Relaxed structures: VMo3Ge5Si3

One point defect at a time was put into VMo3Ge5Si3: Si vacancy (next to 2 Ge, 2 Mo and 2 V); Si vacancy (next to 3 Ge, 4 Mo, 2 Si and 1 V); V-on-Mo antisite (site 1 of 3). The perfect cell has 24 atoms. Its lattice was held, and the atoms relaxed.

VMo3Ge5Si3 (Pm), relaxed in r2SCAN+SOC:
{"group": "Pm", "cell": {"a": 6.245, "b": 3.366, "c": 8.524, "beta": 90.38}, "sites": [["Ge", "1a", 0.0638, 0, 0.373], ["Ge", "1a", 0.1338, 0, 0.9569], ["Ge", "1a", 0.6433, 0, 0.5464], ["Ge", "1b", 0.3671, 0.5, 0.4602], ["Ge", "1b", 0.8573, 0.5, 0.0368], ["Mo", "1a", 0.2503, 0, 0.675], ["Mo", "1b", 0.256, 0.5, 0.1705], ["Mo", "1b", 0.7456, 0.5, 0.3238], ["Si", "1a", 0.5639, 0, 0.121], ["Si", "1b", 0.4371, 0.5, 0.8757], ["Si", "1b", 0.9331, 0.5, 0.6353], ["V", "1a", 0.7487, 0, 0.8255]]}

A neutral Si vacancy (next to 2 Ge, 2 Mo and 2 V) in VMo3Ge5Si3 (Pm), 24-atom cell, relaxed in r2SCAN:
23
Lattice="0 6.7305 0 -6.2489 3.3653 -0.0217 0.0292 -3.3653 8.5246" pbc="T T T"
Ge -5.443 5.048 0.383
Ge -5.443 8.413 0.383
Si -3.586 3.365 1.045
Si -3.521 6.731 1.049
V -1.63 1.793 1.455
V -1.63 4.938 1.455
Mo -4.625 1.624 2.754
Mo -4.625 5.106 2.754
Si -0.389 3.365 3.131
Ge -2.144 1.65 3.839
Ge -2.144 5.081 3.839
Ge -3.935 3.365 4.549
Ge -3.902 6.731 4.613
Ge -5.808 1.659 5.322
Ge -5.808 5.072 5.322
Mo -1.562 0 5.755
Mo -1.581 3.365 5.79
Mo -4.651 0 7.069
Mo -4.636 3.365 7.056
Si -2.711 1.676 7.477
Si -2.711 5.054 7.477
Ge -0.86 0 8.174
Ge -0.893 3.365 8.252

A neutral Si vacancy (next to 2 Ge, 2 Mo and 2 V) in VMo3Ge5Si3 (Pm), 24-atom cell, relaxed in PBEsol:
23
Lattice="0 6.6902 0 -6.2195 3.3451 -0.0198 0.0266 -3.3451 8.5013" pbc="T T T"
Ge -5.412 5.019 0.385
Ge -5.412 8.362 0.385
Si -3.556 3.345 1.062
Si -3.495 6.69 1.066
V -1.613 1.766 1.455
V -1.613 4.924 1.455
Mo -4.607 1.621 2.747
Mo -4.607 5.069 2.747
Si -0.382 3.345 3.093
Ge -2.123 1.627 3.822
Ge -2.123 5.063 3.822
Ge -3.909 3.345 4.538
Ge -3.895 6.69 4.606
Ge -5.794 1.655 5.312
Ge -5.794 5.035 5.312
Mo -1.566 0 5.755
Mo -1.582 3.345 5.778
Mo -4.638 0 7.046
Mo -4.624 3.345 7.034
Si -2.71 1.667 7.449
Si -2.71 5.024 7.449
Ge -0.863 0 8.157
Ge -0.889 3.345 8.219

A neutral Si vacancy (next to 3 Ge, 4 Mo, 2 Si and 1 V) in VMo3Ge5Si3 (Pm), 24-atom cell, relaxed in r2SCAN:
23
Lattice="0 6.7305 0 -6.2489 3.3653 -0.0217 0.0292 -3.3653 8.5246" pbc="T T T"
Ge -5.368 8.413 0.29
Ge -5.452 5.048 0.363
Si -3.559 3.429 1.062
Si -3.559 6.666 1.062
V -1.577 1.683 1.473
V -1.541 5.048 1.5
Mo -4.671 1.683 2.741
Mo -4.664 5.048 2.77
Si -0.4 -0.003 3.118
Si -0.4 3.368 3.118
Ge -2.208 1.683 3.84
Ge -2.195 5.048 3.898
Ge -3.915 3.357 4.614
Ge -3.915 6.739 4.614
Ge -5.775 5.048 5.334
Ge -5.855 1.683 5.364
Mo -1.526 0.067 5.735
Mo -1.526 3.298 5.735
Mo -4.644 0.062 7.057
Mo -4.644 3.303 7.057
Si -2.686 1.683 7.482
Ge -0.923 -0.034 8.167
Ge -0.923 3.399 8.167

A neutral Si vacancy (next to 3 Ge, 4 Mo, 2 Si and 1 V) in VMo3Ge5Si3 (Pm), 24-atom cell, relaxed in PBEsol:
23
Lattice="0 6.6902 0 -6.2195 3.3451 -0.0198 0.0266 -3.3451 8.5013" pbc="T T T"
Ge -5.359 8.363 0.296
Ge -5.417 5.018 0.367
Si -3.528 3.397 1.068
Si -3.528 6.638 1.068
V -1.564 1.673 1.478
V -1.533 5.018 1.496
Mo -4.643 1.673 2.733
Mo -4.638 5.018 2.761
Si -0.386 -0.004 3.095
Si -0.386 3.349 3.095
Ge -2.192 1.673 3.83
Ge -2.185 5.018 3.878
Ge -3.903 3.336 4.607
Ge -3.903 6.7 4.607
Ge -5.763 5.018 5.33
Ge -5.832 1.673 5.363
Mo -1.528 0.059 5.724
Mo -1.528 3.286 5.724
Mo -4.626 0.05 7.038
Mo -4.626 3.295 7.038
Si -2.685 1.673 7.444
Ge -0.931 -0.045 8.142
Ge -0.931 3.39 8.142

A neutral V-on-Mo antisite (site 1 of 3) in VMo3Ge5Si3 (Pm), 24-atom cell, relaxed in r2SCAN:
24
Lattice="0 6.7305 0 -6.2489 3.3653 -0.0217 0.0292 -3.3653 8.5246" pbc="T T T"
Ge -5.399 5.029 0.332
Ge -5.399 8.432 0.332
Si -3.521 3.365 1.027
Si -3.523 6.731 1.042
V -1.561 1.676 1.479
V -1.561 5.055 1.479
Mo -4.678 1.679 2.749
Mo -4.678 5.052 2.749
Si -0.406 0 3.121
Si -0.413 3.365 3.116
Ge -2.225 1.674 3.857
Ge -2.225 5.057 3.857
Ge -3.948 3.365 4.587
Ge -3.957 6.731 4.625
Ge -5.823 1.665 5.355
Ge -5.823 5.065 5.355
Mo -1.577 3.365 5.749
Mo -1.577 0 5.762
V -4.631 0 7.046
Mo -4.624 3.365 7.053
Si -2.695 1.677 7.485
Si -2.695 5.053 7.485
Ge -0.853 0 8.212
Ge -0.842 3.365 8.183

A neutral V-on-Mo antisite (site 1 of 3) in VMo3Ge5Si3 (Pm), 24-atom cell, relaxed in PBEsol:
24
Lattice="0 6.6902 0 -6.2195 3.3451 -0.0198 0.0266 -3.3451 8.5013" pbc="T T T"
Ge -5.37 4.997 0.336
Ge -5.37 8.384 0.336
Si -3.49 3.345 1.04
Si -3.493 6.69 1.053
V -1.55 1.666 1.477
V -1.55 5.024 1.477
Mo -4.652 1.668 2.74
Mo -4.652 5.022 2.74
Si -0.393 0 3.098
Si -0.4 3.345 3.092
Ge -2.211 1.664 3.843
Ge -2.211 5.027 3.843
Ge -3.935 3.345 4.58
Ge -3.944 6.69 4.62
Ge -5.81 1.655 5.351
Ge -5.81 5.035 5.351
Mo -1.578 3.345 5.739
Mo -1.575 0 5.75
V -4.617 0 7.026
Mo -4.61 3.345 7.031
Si -2.697 1.664 7.454
Si -2.697 5.026 7.454
Ge -0.852 0 8.188
Ge -0.847 3.345 8.16

A neutral V-on-Mo antisite (site 1 of 3) in VMo3Ge5Si3 (Pm), 24-atom cell, relaxed in r2SCAN+SOC:
24
Lattice="0 6.7324 0 -6.2445 3.3662 -0.0211 0.0284 -3.3662 8.5244" pbc="T T T"
Ge -5.396 5.031 0.333
Ge -5.396 8.433 0.333
Si -3.521 3.366 1.025
Si -3.52 6.732 1.043
V -1.56 1.675 1.479
V -1.56 5.058 1.479
Mo -4.675 1.679 2.748
Mo -4.675 5.053 2.748
Si -0.407 0 3.122
Si -0.413 3.366 3.116
Ge -2.224 1.674 3.856
Ge -2.224 5.058 3.856
Ge -3.945 3.366 4.588
Ge -3.955 6.732 4.626
Ge -5.82 1.667 5.354
Ge -5.82 5.066 5.354
Mo -1.576 3.366 5.749
Mo -1.578 0 5.763
V -4.63 0 7.046
Mo -4.621 3.366 7.053
Si -2.692 1.679 7.487
Si -2.692 5.053 7.487
Ge -0.854 0 8.211
Ge -0.84 3.366 8.181
